Cubic Tl2RhF6 from first principles

This crystal was derived from Cs2RhF6 (Fm-3m) by replacing Cs by Tl.

Method
We optimised the atoms and lattice with plane-wave PBEsol in our DFT code, keeping the symmetry. We then ran r2SCAN+SOC (VASP) on the result. For comparison we relaxed it with the machine-learned potential SevenNet-0.

Computing times, on virtual CPUs of a shared AMD EPYC server
Method | k-points | One run
PBEsol (our DFT code) | 6×6×6 | 21 s on 1 CPU
r2SCAN (our DFT code) | 6×6×6 | 19 s on 1 CPU
r2SCAN+SOC (VASP) | 6×6×6 | not given
SCAN+rVV10 (VASP) | 6×6×6 | not given
SevenNet-0 | n/a | 1.8 s on 1 CPU
PBEsol+DMFT (w2dynamics) | 10×10×10 | not given
One run is the wall time to compute the 9-atom cell from scratch, at fixed geometry with those k-points, plus any analysis of its bands, orbitals and charges, which differs between methods. DMFT's k-points and times are for primitive cells, which can have fewer atoms, and one run covers its bands and all the iterations of its loop.

A machine-learned potential finds that this structure, once disturbed, distorts and gains at least 5 meV per atom. PBEsol often misses the gap of magnetic compounds like this one. Bulk Tl2RhF6 was computed with parallel spins. At its relaxed geometry under PBEsol, the lower of two antiparallel starts ends about 20 meV per magnetic atom higher, and no other order was tried.

Structure
data_Tl2RhF6
_symmetry_space_group_name_H-M 'Fm-3m'
_symmetry_Int_Tables_number 225
_cell_length_a 8.462
_cell_length_b 8.462
_cell_length_c 8.462
_cell_angle_alpha 90
_cell_angle_beta 90
_cell_angle_gamma 90
loop_
_atom_site_label
_atom_site_fract_x
_atom_site_fract_y
_atom_site_fract_z
F1 0 0 0.2267
Rh1 0 0 0
Tl1 0.25 0.25 0.25

Stability
At 0 K, PBEsol finds a vibration that is very soft or unstable.

Properties
Formation energy (eV/atom): PBEsol gives −1.695, SevenNet-0 gives −1.720
Spin moment per atom (μB): PBEsol gives 0.11, r2SCAN+SOC gives 0.11
Volume per atom (Å³): PBEsol gives 16.83, SevenNet-0 gives 18.12
Bulk modulus (GPa): PBEsol gives 21, SevenNet-0 gives 16

It has no band gap in PBEsol, and the states at the Fermi level are mainly Rh d and F p. The hybrid HSE06 in our DFT code has no result, as its electronic state failed the program's own checks. The hybrid HISS in our DFT code has no result, as its electronic state failed the program's own checks. Dynamical mean-field theory (PBEsol+DMFT in w2dynamics; U = 4.5 eV and J = 0.67 eV on Rh d; a static U of 12 eV on F p) describes the paramagnet at 600 K. Such results depend on U and J, and some true Mott insulators stay metals. The paramagnet is a Fermi liquid. It has a mass enhancement of 1.0 and no large unscreened d moment.